Relaxed structures: Zr2VB4

Biaxial strain was applied to Zr2VB4 in the (001) plane. Positive strain is tensile. Indices refer to the conventional cell of the ordered crystal (Immm). The atoms and the rest of the lattice relaxed, so that the only stress is the imposed one.

Zr2VB4 (Immm), relaxed in optB88-vdW (VASP):
{"group": "Immm", "cell": {"a": 3.119, "b": 3.362, "c": 14.795}, "sites": [["B", "4i", 0, 0, 0.3849], ["B", "4j", 0, 0.5, 0.0585], ["V", "2b", 0, 0.5, 0.5], ["Zr", "4i", 0, 0, 0.1792]]}

Zr2VB4 (Immm), relaxed in TM (VASP):
{"group": "Immm", "cell": {"a": 3.115, "b": 3.332, "c": 14.685}, "sites": [["B", "4i", 0, 0, 0.3839], ["B", "4j", 0, 0.5, 0.0586], ["V", "2b", 0, 0.5, 0.5], ["Zr", "4i", 0, 0, 0.1789]]}

Zr2VB4 (Immm), relaxed in r2SCAN+rVV10 (our DFT code):
{"group": "Immm", "cell": {"a": 3.118, "b": 3.346, "c": 14.723}, "sites": [["B", "4i", 0, 0, 0.3843], ["B", "4j", 0, 0.5, 0.0585], ["V", "2b", 0, 0.5, 0.5], ["Zr", "4i", 0, 0, 0.1791]]}

Zr2VB4 (Immm), relaxed in HSE06 (our DFT code):
{"group": "Immm", "cell": {"a": 3.121, "b": 3.341, "c": 14.636}, "sites": [["B", "4i", 0, 0, 0.3839], ["B", "4j", 0, 0.5, 0.0585], ["V", "2b", 0, 0.5, 0.5], ["Zr", "4i", 0, 0, 0.1785]]}

Zr2VB4 (Immm), relaxed in LDA (CP2K):
{"group": "Immm", "cell": {"a": 3.079, "b": 3.287, "c": 14.581}, "sites": [["B", "4i", 0, 0, 0.3847], ["B", "4j", 0, 0.5, 0.0587], ["V", "2b", 0, 0.5, 0.5], ["Zr", "4i", 0, 0, 0.1792]]}

Zr2VB4 (Immm), -2.4% biaxial strain in the (001) plane, relaxed in r2SCAN (our DFT code):
{"group": "Immm", "cell": {"a": 3.047, "b": 3.272, "c": 15.119}, "sites": [["B", "4i", 0, 0, 0.3882], ["B", "4j", 0, 0.5, 0.0574], ["V", "2b", 0, 0.5, 0.5], ["Zr", "4i", 0, 0, 0.1782]]}

Zr2VB4 (Immm), -2.4% biaxial strain in the (001) plane, relaxed in PBEsol (our DFT code):
{"group": "Immm", "cell": {"a": 3.032, "b": 3.236, "c": 15.028}, "sites": [["B", "4i", 0, 0, 0.3875], ["B", "4j", 0, 0.5, 0.0577], ["V", "2b", 0, 0.5, 0.5], ["Zr", "4i", 0, 0, 0.1784]]}

Zr2VB4 (Immm), -2.4% biaxial strain in the (001) plane, relaxed in r2SCAN+rVV10 (our DFT code):
{"group": "Immm", "cell": {"a": 3.043, "b": 3.266, "c": 15.077}, "sites": [["B", "4i", 0, 0, 0.3878], ["B", "4j", 0, 0.5, 0.0575], ["V", "2b", 0, 0.5, 0.5], ["Zr", "4i", 0, 0, 0.1786]]}

Zr2VB4 (Immm), -2.4% biaxial strain in the (001) plane, relaxed in HSE06 (our DFT code):
{"group": "Immm", "cell": {"a": 3.045, "b": 3.26, "c": 15.0}, "sites": [["B", "4i", 0, 0, 0.3877], ["B", "4j", 0, 0.5, 0.0574], ["V", "2b", 0, 0.5, 0.5], ["Zr", "4i", 0, 0, 0.1782]]}

Zr2VB4 (Immm), -1.2% biaxial strain in the (001) plane, relaxed in r2SCAN (our DFT code):
{"group": "Immm", "cell": {"a": 3.085, "b": 3.313, "c": 14.924}, "sites": [["B", "4i", 0, 0, 0.3863], ["B", "4j", 0, 0.5, 0.058], ["V", "2b", 0, 0.5, 0.5], ["Zr", "4i", 0, 0, 0.1787]]}

Zr2VB4 (Immm), -1.2% biaxial strain in the (001) plane, relaxed in PBEsol (our DFT code):
{"group": "Immm", "cell": {"a": 3.069, "b": 3.276, "c": 14.822}, "sites": [["B", "4i", 0, 0, 0.3856], ["B", "4j", 0, 0.5, 0.0583], ["V", "2b", 0, 0.5, 0.5], ["Zr", "4i", 0, 0, 0.179]]}

Zr2VB4 (Immm), -1.2% biaxial strain in the (001) plane, relaxed in r2SCAN+rVV10 (our DFT code):
{"group": "Immm", "cell": {"a": 3.081, "b": 3.306, "c": 14.883}, "sites": [["B", "4i", 0, 0, 0.386], ["B", "4j", 0, 0.5, 0.0581], ["V", "2b", 0, 0.5, 0.5], ["Zr", "4i", 0, 0, 0.179]]}

Zr2VB4 (Immm), -1.2% biaxial strain in the (001) plane, relaxed in HSE06 (our DFT code):
{"group": "Immm", "cell": {"a": 3.083, "b": 3.3, "c": 14.811}, "sites": [["B", "4i", 0, 0, 0.3858], ["B", "4j", 0, 0.5, 0.058], ["V", "2b", 0, 0.5, 0.5], ["Zr", "4i", 0, 0, 0.1785]]}

Zr2VB4 (Immm), +1.2% biaxial strain in the (001) plane, relaxed in r2SCAN (our DFT code):
{"group": "Immm", "cell": {"a": 3.16, "b": 3.393, "c": 14.621}, "sites": [["B", "4i", 0, 0, 0.3831], ["B", "4j", 0, 0.5, 0.0589], ["V", "2b", 0, 0.5, 0.5], ["Zr", "4i", 0, 0, 0.1788]]}

Zr2VB4 (Immm), +1.2% biaxial strain in the (001) plane, relaxed in PBEsol (our DFT code):
{"group": "Immm", "cell": {"a": 3.143, "b": 3.355, "c": 14.531}, "sites": [["B", "4i", 0, 0, 0.3826], ["B", "4j", 0, 0.5, 0.0592], ["V", "2b", 0, 0.5, 0.5], ["Zr", "4i", 0, 0, 0.1792]]}

Zr2VB4 (Immm), +1.2% biaxial strain in the (001) plane, relaxed in r2SCAN+rVV10 (our DFT code):
{"group": "Immm", "cell": {"a": 3.155, "b": 3.386, "c": 14.59}, "sites": [["B", "4i", 0, 0, 0.3829], ["B", "4j", 0, 0.5, 0.0589], ["V", "2b", 0, 0.5, 0.5], ["Zr", "4i", 0, 0, 0.1791]]}

Zr2VB4 (Immm), +1.2% biaxial strain in the (001) plane, relaxed in HSE06 (our DFT code):
{"group": "Immm", "cell": {"a": 3.158, "b": 3.38, "c": 14.49}, "sites": [["B", "4i", 0, 0, 0.3822], ["B", "4j", 0, 0.5, 0.0588], ["V", "2b", 0, 0.5, 0.5], ["Zr", "4i", 0, 0, 0.1783]]}

Zr2VB4 (Immm), +2.4% biaxial strain in the (001) plane, relaxed in r2SCAN (our DFT code):
{"group": "Immm", "cell": {"a": 3.197, "b": 3.433, "c": 14.501}, "sites": [["B", "4i", 0, 0, 0.3817], ["B", "4j", 0, 0.5, 0.0592], ["V", "2b", 0, 0.5, 0.5], ["Zr", "4i", 0, 0, 0.1787]]}

Zr2VB4 (Immm), +2.4% biaxial strain in the (001) plane, relaxed in PBEsol (our DFT code):
{"group": "Immm", "cell": {"a": 3.181, "b": 3.395, "c": 14.416}, "sites": [["B", "4i", 0, 0, 0.3814], ["B", "4j", 0, 0.5, 0.0596], ["V", "2b", 0, 0.5, 0.5], ["Zr", "4i", 0, 0, 0.1792]]}

Zr2VB4 (Immm), +2.4% biaxial strain in the (001) plane, relaxed in optB88-vdW (VASP):
{"group": "Immm", "cell": {"a": 3.194, "b": 3.443, "c": 14.52}, "sites": [["B", "4i", 0, 0, 0.3819], ["B", "4j", 0, 0.5, 0.0592], ["V", "2b", 0, 0.5, 0.5], ["Zr", "4i", 0, 0, 0.1792]]}

Zr2VB4 (Immm), +2.4% biaxial strain in the (001) plane, relaxed in TM (VASP):
{"group": "Immm", "cell": {"a": 3.19, "b": 3.412, "c": 14.435}, "sites": [["B", "4i", 0, 0, 0.3811], ["B", "4j", 0, 0.5, 0.0594], ["V", "2b", 0, 0.5, 0.5], ["Zr", "4i", 0, 0, 0.1788]]}

Zr2VB4 (Immm), +2.4% biaxial strain in the (001) plane, relaxed in r2SCAN+rVV10 (our DFT code):
{"group": "Immm", "cell": {"a": 3.193, "b": 3.426, "c": 14.472}, "sites": [["B", "4i", 0, 0, 0.3815], ["B", "4j", 0, 0.5, 0.0592], ["V", "2b", 0, 0.5, 0.5], ["Zr", "4i", 0, 0, 0.179]]}

Zr2VB4 (Immm), +2.4% biaxial strain in the (001) plane, relaxed in HSE06 (our DFT code):
{"group": "Immm", "cell": {"a": 3.195, "b": 3.42, "c": 14.354}, "sites": [["B", "4i", 0, 0, 0.3803], ["B", "4j", 0, 0.5, 0.0592], ["V", "2b", 0, 0.5, 0.5], ["Zr", "4i", 0, 0, 0.178]]}

Zr2VB4 (Immm), +2.4% biaxial strain in the (001) plane, relaxed in LDA (CP2K):
{"group": "Immm", "cell": {"a": 3.152, "b": 3.366, "c": 14.326}, "sites": [["B", "4i", 0, 0, 0.382], ["B", "4j", 0, 0.5, 0.0595], ["V", "2b", 0, 0.5, 0.5], ["Zr", "4i", 0, 0, 0.1793]]}

Zr2VB4 (Immm), +2.4% biaxial strain in the (001) plane, other dimensions held, relaxed in r2SCAN (our DFT code):
{"group": "Immm", "cell": {"a": 3.197, "b": 3.433, "c": 14.759}, "sites": [["B", "4i", 0, 0, 0.3836], ["B", "4j", 0, 0.5, 0.0587], ["V", "2b", 0, 0.5, 0.5], ["Zr", "4i", 0, 0, 0.178]]}

Zr2VB4 (Immm), +2.4% biaxial strain in the (001) plane, other dimensions held, relaxed in PBEsol (our DFT code):
{"group": "Immm", "cell": {"a": 3.181, "b": 3.395, "c": 14.666}, "sites": [["B", "4i", 0, 0, 0.3831], ["B", "4j", 0, 0.5, 0.0591], ["V", "2b", 0, 0.5, 0.5], ["Zr", "4i", 0, 0, 0.1785]]}

Zr2VB4 (Immm), +2.4% biaxial strain in the (001) plane, other dimensions held, relaxed in r2SCAN+rVV10 (our DFT code):
{"group": "Immm", "cell": {"a": 3.193, "b": 3.426, "c": 14.724}, "sites": [["B", "4i", 0, 0, 0.3833], ["B", "4j", 0, 0.5, 0.0588], ["V", "2b", 0, 0.5, 0.5], ["Zr", "4i", 0, 0, 0.1783]]}

Zr2VB4 (Immm), +2.4% biaxial strain in the (001) plane, other dimensions held, relaxed in HSE06 (our DFT code):
{"group": "Immm", "cell": {"a": 3.195, "b": 3.42, "c": 14.639}, "sites": [["B", "4i", 0, 0, 0.3826], ["B", "4j", 0, 0.5, 0.0587], ["V", "2b", 0, 0.5, 0.5], ["Zr", "4i", 0, 0, 0.1775]]}
